Relaxed structures: AlBN2

Biaxial strain was applied to AlBN2 in the (001) plane. Positive strain is tensile. Indices refer to the conventional cell of the ordered crystal (Pm). The atoms and the rest of the lattice relaxed, so that the only stress is the imposed one.

AlBN2 (Pm), relaxed in rev-vdW-DF2 (VASP):
{"group": "Pm", "cell": {"a": 3.136, "b": 2.795, "c": 4.442, "beta": 101.55}, "sites": [["Al", "1b", 0.6173, 0.5, 0.4508], ["B", "1a", 0.9481, 0, 0.9999], ["N", "1a", 0.7129, 0, 0.7032], ["N", "1b", 0.0515, 0.5, 0.1812]]}

AlBN2 (Pm), -1.2% biaxial strain in the (001) plane, relaxed in rev-vdW-DF2 (VASP):
{"group": "Pm", "cell": {"a": 3.098, "b": 2.761, "c": 4.459, "beta": 101.09}, "sites": [["Al", "1b", 0.6167, 0.5, 0.4512], ["B", "1a", 0.949, 0, 0.9992], ["N", "1a", 0.712, 0, 0.7048], ["N", "1b", 0.052, 0.5, 0.1799]]}

AlBN2 (Pm), -1.2% biaxial strain in the (001) plane, relaxed in LDA (SIESTA) (doubtful: it relaxed to a cell whose proportions differ from the given one's by over 8%):
{"group": "Pm", "cell": {"a": 3.046, "b": 2.736, "c": 4.02, "beta": 92.73}, "sites": [["Al", "1b", 0.5936, 0.5, 0.4517], ["B", "1a", 0.031, 0, 0.9701], ["N", "1a", 0.6219, 0, 0.7418], ["N", "1b", 0.0833, 0.5, 0.1716]]}

AlBN2 (Pm), +1.2% biaxial strain in the (001) plane, relaxed in rev-vdW-DF2 (VASP):
{"group": "Pm", "cell": {"a": 3.171, "b": 2.828, "c": 4.417, "beta": 101.81}, "sites": [["Al", "1b", 0.6173, 0.5, 0.4506], ["B", "1a", 0.9479, 0, 0.0004], ["N", "1a", 0.7127, 0, 0.7018], ["N", "1b", 0.0517, 0.5, 0.1823]]}

AlBN2 (Pm), +1.2% biaxial strain in the (001) plane, relaxed in LDA (SIESTA):
{"group": "Pm", "cell": {"a": 3.101, "b": 2.802, "c": 4.261, "beta": 98.58}, "sites": [["Al", "1b", 0.6094, 0.5, 0.4519], ["B", "1a", 0.9649, 0, 0.9974], ["N", "1a", 0.69, 0, 0.7083], ["N", "1b", 0.0654, 0.5, 0.1776]]}

AlBN2 (Pm), +2.4% biaxial strain in the (001) plane, relaxed in rev-vdW-DF2 (VASP):
{"group": "Pm", "cell": {"a": 3.209, "b": 2.862, "c": 4.388, "beta": 102.02}, "sites": [["Al", "1b", 0.617, 0.5, 0.4503], ["B", "1a", 0.9482, 0, 0.0008], ["N", "1a", 0.7122, 0, 0.7005], ["N", "1b", 0.0524, 0.5, 0.1835]]}

AlBN2 (Pm), +2.4% biaxial strain in the (001) plane, relaxed in LDA (SIESTA):
{"group": "Pm", "cell": {"a": 3.137, "b": 2.836, "c": 4.257, "beta": 99.35}, "sites": [["Al", "1b", 0.6108, 0.5, 0.4515], ["B", "1a", 0.9616, 0, 0.999], ["N", "1a", 0.6941, 0, 0.7054], ["N", "1b", 0.0632, 0.5, 0.1793]]}

AlBN2 (Pm), +2.4% biaxial strain in the (001) plane, other dimensions held, relaxed in rev-vdW-DF2 (VASP):
{"group": "Pm", "cell": {"a": 3.211, "b": 2.862, "c": 4.446, "beta": 101.82}, "sites": [["Al", "1b", 0.6163, 0.5, 0.4516], ["B", "1a", 0.9461, 0, 0.9998], ["N", "1a", 0.7174, 0, 0.7008], ["N", "1b", 0.0498, 0.5, 0.1828]]}

AlBN2 (Pm), +2.4% biaxial strain in the (001) plane, other dimensions held, relaxed in LDA (SIESTA):
{"group": "Pm", "cell": {"a": 3.144, "b": 2.836, "c": 4.221, "beta": 97.25}, "sites": [["Al", "1b", 0.6036, 0.5, 0.453], ["B", "1a", 0.9683, 0, 0.9955], ["N", "1a", 0.69, 0, 0.7099], ["N", "1b", 0.0679, 0.5, 0.1767]]}
